Relaxed structures: LaOBr

The outermost plane of La on both faces of a (101) film of LaOBr was replaced by Y, Sb or Bi. The film has 24 atoms in its cell. They relaxed, at the in-plane lattice that an earlier step gave it.

A (101) film of LaOBr, about 14 Å thick, relaxed in PBEsol (VASP):
24
Lattice="8.4209 0 0 0 4.1156 0 0 0 26.7176" pbc="T T F"
La 5.509 2.058 6.765
Br 3.135 0 7.153
O 6.324 0 7.152
Br 0.259 2.058 8.43
O 5.417 2.058 8.944
La 6.57 0 9.508
La 3.317 2.058 10.069
O 4.362 0 10.619
Br 1.063 0 11.223
Br 6.723 2.058 11.995
O 3.384 2.058 12.428
La 4.426 0 12.998
La 1.38 2.058 13.72
O 2.421 0 14.29
Br 7.504 0 14.723
Br 4.743 2.058 15.494
O 1.444 2.058 16.098
La 2.489 0 16.649
La 7.657 2.058 17.209
O 0.388 0 17.774
Br 5.547 0 18.288
Br 2.671 2.058 19.565
O 7.903 2.058 19.566
La 0.296 0 19.953

A (101) film of LaOBr, about 14 Å thick, with Y for the outermost La, relaxed in PBEsol (VASP):
24
Lattice="8.4209 0 0 0 4.1156 0 0 0 26.1989" pbc="T T F"
Y 5.514 2.058 6.675
Br 3.231 0 6.807
O 6.275 0 6.897
Br 0.275 2.058 8.153
O 5.426 2.058 8.718
La 6.588 0 9.233
La 3.315 2.058 9.825
O 4.356 0 10.364
Br 1.062 0 10.962
Br 6.726 2.058 11.734
O 3.384 2.058 12.172
La 4.432 0 12.738
La 1.373 2.058 13.461
O 2.421 0 14.027
Br 7.5 0 14.465
Br 4.744 2.058 15.237
O 1.45 2.058 15.835
La 2.49 0 16.374
La 7.639 2.058 16.966
O 0.379 0 17.481
Br 5.531 0 18.046
O 7.952 2.058 19.302
Br 2.574 2.058 19.392
Y 0.292 0 19.524

A (101) film of LaOBr, about 14 Å thick, with Sb for the outermost La, relaxed in PBEsol (VASP):
24
Lattice="8.4209 0 0 0 4.1156 0 0 0 26.1989" pbc="T T F"
Sb 5.864 2.058 6.706
O 6.239 0 7.07
Br 3.009 0 7.486
Br 0.03 2.058 7.68
O 5.509 2.058 8.692
La 6.623 0 9.34
La 3.419 2.058 9.788
O 4.51 0 10.46
Br 1.105 0 10.79
Br 6.805 2.058 11.764
O 3.416 2.058 12.208
La 4.438 0 12.79
La 1.368 2.058 13.409
O 2.39 0 13.991
Br 7.421 0 14.435
Br 4.7 2.058 15.409
O 1.295 2.058 15.739
La 2.386 0 16.411
La 7.603 2.058 16.859
O 0.297 0 17.507
Br 5.776 0 18.519
Br 2.796 2.058 18.713
O 7.988 2.058 19.129
Sb 8.363 0 19.493

A (101) film of LaOBr, about 14 Å thick, with Bi for the outermost La, relaxed in PBEsol (VASP):
24
Lattice="8.4209 0 0 0 4.1156 0 0 0 26.1989" pbc="T T F"
Bi 5.391 2.058 6.57
O 6.291 0 6.915
Br 3.066 0 7.078
Br 0.25 2.058 8.206
O 5.389 2.058 8.659
La 6.577 0 9.231
La 3.278 2.058 9.812
O 4.359 0 10.357
Br 1.051 0 10.984
Br 6.711 2.058 11.72
O 3.374 2.058 12.164
La 4.423 0 12.723
La 1.383 2.058 13.476
O 2.431 0 14.035
Br 7.516 0 14.479
Br 4.755 2.058 15.215
O 1.446 2.058 15.842
La 2.527 0 16.387
La 7.649 2.058 16.968
O 0.416 0 17.54
Br 5.555 0 17.993
Br 2.74 2.058 19.121
O 7.935 2.058 19.284
Bi 0.414 0 19.629
